Relaxed structures: Ti5Te

Films of Ti5Te with (100) faces were cut to different thicknesses. Each has the bulk's composition, and bare surfaces. The in-plane lattice was held at the bulk's, and all atoms relaxed.

Ti5Te (Cmmm), relaxed in r2SCAN+SOC:
{"group": "Cmmm", "cell": {"a": 4.019, "b": 13.181, "c": 4.007}, "sites": [["Te", "2c", 0, 0.5, 0.5], ["Ti", "2a", 0, 0, 0], ["Ti", "4i", 0, 0.328, 0], ["Ti", "4j", 0, 0.1725, 0.5]]}

The (100) surface of Ti5Te (Cmmm), 4.0 Å film, relaxed in r2SCAN:
12
Lattice="13.183 0 0 0 4.006 0 0 0 15.0147" pbc="T T F"
Te 0 2.003 6.041
Ti 2.44 0 6.41
Ti 10.743 0 6.41
Ti 4.524 2.003 6.884
Ti 8.659 2.003 6.884
Ti 6.592 0 6.987
Ti 0 0 8.027
Ti 2.067 2.003 8.131
Ti 11.116 2.003 8.131
Ti 4.152 0 8.605
Ti 9.031 0 8.605
Te 6.592 2.003 8.974

The (100) surface of Ti5Te (Cmmm), 4.0 Å film, relaxed in PBEsol:
12
Lattice="13.0061 0 0 0 3.9139 0 0 0 15.0147" pbc="T T F"
Te 0 1.957 6.091
Ti 2.388 0 6.424
Ti 10.618 0 6.424
Ti 6.503 0 6.938
Ti 4.456 1.957 6.853
Ti 8.55 1.957 6.853
Ti 0 0 8.076
Ti 2.047 1.957 8.162
Ti 10.959 1.957 8.162
Ti 4.115 0 8.59
Ti 8.891 0 8.59
Te 6.503 1.957 8.924

The (100) surface of Ti5Te (Cmmm), 4.0 Å film, relaxed in r2SCAN+SOC:
12
Lattice="13.183 0 0 0 4.0067 0 0 0 15.0147" pbc="T T F"
Te 0 2.003 6.039
Ti 2.439 0 6.409
Ti 10.744 0 6.409
Ti 4.525 2.003 6.884
Ti 8.658 2.003 6.884
Ti 6.591 0 6.987
Ti 0 0 8.028
Ti 2.067 2.003 8.131
Ti 11.116 2.003 8.131
Ti 4.153 0 8.605
Ti 9.03 0 8.605
Te 6.591 2.003 8.976

The (100) surface of Ti5Te (Cmmm), 6.0 Å film, relaxed in r2SCAN:
18
Lattice="13.183 0 0 0 4.006 0 0 0 17.0293" pbc="T T F"
Te 0 2.003 6.497
Ti 6.592 0 6.623
Ti 2.25 0 6.653
Ti 10.933 0 6.653
Ti 4.398 2.003 6.676
Ti 8.785 2.003 6.676
Ti 0 0 8.515
Ti 4.476 0 8.515
Ti 8.707 0 8.515
Ti 2.273 2.003 8.515
Te 6.592 2.003 8.515
Ti 10.91 2.003 8.515
Ti 2.25 0 10.376
Ti 6.592 0 10.406
Ti 10.933 0 10.376
Ti 4.398 2.003 10.353
Ti 8.785 2.003 10.353
Te 0 2.003 10.532

The (100) surface of Ti5Te (Cmmm), 6.0 Å film, relaxed in PBEsol:
18
Lattice="13.0061 0 0 0 3.9139 0 0 0 17.0293" pbc="T T F"
Te 0 1.957 6.488
Ti 2.219 0 6.643
Ti 6.503 0 6.618
Ti 10.787 0 6.643
Ti 4.339 1.957 6.669
Ti 8.667 1.957 6.669
Ti 0 0 8.515
Ti 4.4 0 8.515
Ti 8.606 0 8.515
Ti 2.202 1.957 8.515
Te 6.503 1.957 8.515
Ti 10.804 1.957 8.515
Ti 2.219 0 10.387
Ti 6.503 0 10.412
Ti 10.787 0 10.387
Ti 4.339 1.957 10.36
Ti 8.667 1.957 10.36
Te 0 1.957 10.541

The (100) surface of Ti5Te (Cmmm), 6.0 Å film, relaxed in r2SCAN+SOC:
18
Lattice="13.183 0 0 0 4.0067 0 0 0 17.0293" pbc="T T F"
Te 0 2.003 6.497
Ti 6.591 0 6.621
Ti 2.251 0 6.654
Ti 10.932 0 6.654
Ti 4.399 2.003 6.675
Ti 8.784 2.003 6.675
Ti 0 0 8.515
Ti 4.475 0 8.515
Ti 8.708 0 8.515
Ti 2.273 2.003 8.515
Te 6.591 2.003 8.515
Ti 10.91 2.003 8.515
Ti 2.251 0 10.376
Ti 6.591 0 10.408
Ti 10.932 0 10.376
Ti 4.399 2.003 10.354
Ti 8.784 2.003 10.354
Te 0 2.003 10.532

The (100) surface of Ti5Te (Cmmm), 8.1 Å film, relaxed in r2SCAN:
24
Lattice="13.183 0 0 0 4.006 0 0 0 19.044" pbc="T T F"
Te 0 2.003 6.333
Ti 2.357 0 6.607
Ti 10.826 0 6.607
Ti 6.592 0 6.766
Ti 4.473 2.003 6.767
Ti 8.71 2.003 6.767
Ti 0 0 8.377
Ti 2.241 2.003 8.416
Ti 10.942 2.003 8.416
Ti 4.464 0 8.638
Ti 8.719 0 8.638
Te 6.592 2.003 8.715
Te 0 2.003 10.329
Ti 2.127 0 10.406
Ti 11.056 0 10.406
Ti 4.351 2.003 10.628
Ti 8.832 2.003 10.628
Ti 6.592 0 10.667
Ti 0 0 12.278
Ti 2.118 2.003 12.277
Ti 11.065 2.003 12.277
Ti 4.235 0 12.437
Ti 8.948 0 12.437
Te 6.592 2.003 12.711

The (100) surface of Ti5Te (Cmmm), 8.1 Å film, relaxed in PBEsol:
24
Lattice="13.0061 0 0 0 3.9139 0 0 0 19.044" pbc="T T F"
Te 0 1.957 6.325
Ti 2.31 0 6.594
Ti 10.696 0 6.594
Ti 6.503 0 6.75
Ti 4.401 1.957 6.759
Ti 8.605 1.957 6.759
Ti 0 0 8.361
Ti 2.185 1.957 8.407
Ti 10.821 1.957 8.407
Ti 4.402 0 8.632
Ti 8.605 0 8.632
Te 6.503 1.957 8.713
Te 0 1.957 10.331
Ti 2.102 0 10.412
Ti 10.905 0 10.412
Ti 4.318 1.957 10.637
Ti 8.688 1.957 10.637
Ti 6.503 0 10.683
Ti 0 0 12.294
Ti 2.102 1.957 12.285
Ti 10.905 1.957 12.285
Ti 4.193 0 12.45
Ti 8.813 0 12.45
Te 6.503 1.957 12.719

The (100) surface of Ti5Te (Cmmm), 8.1 Å film, relaxed in r2SCAN+SOC:
24
Lattice="13.183 0 0 0 4.0067 0 0 0 19.044" pbc="T T F"
Te 0 2.003 6.333
Ti 2.357 0 6.606
Ti 10.826 0 6.606
Ti 6.591 0 6.762
Ti 4.474 2.003 6.764
Ti 8.709 2.003 6.764
Ti 0 0 8.375
Ti 2.244 2.003 8.416
Ti 10.939 2.003 8.416
Ti 4.463 0 8.637
Ti 8.72 0 8.637
Te 6.591 2.003 8.716
Te 0 2.003 10.328
Ti 2.128 0 10.407
Ti 11.055 0 10.407
Ti 4.348 2.003 10.628
Ti 8.835 2.003 10.628
Ti 6.591 0 10.669
Ti 0 0 12.282
Ti 2.118 2.003 12.28
Ti 11.065 2.003 12.28
Ti 4.234 0 12.438
Ti 8.949 0 12.438
Te 6.591 2.003 12.711
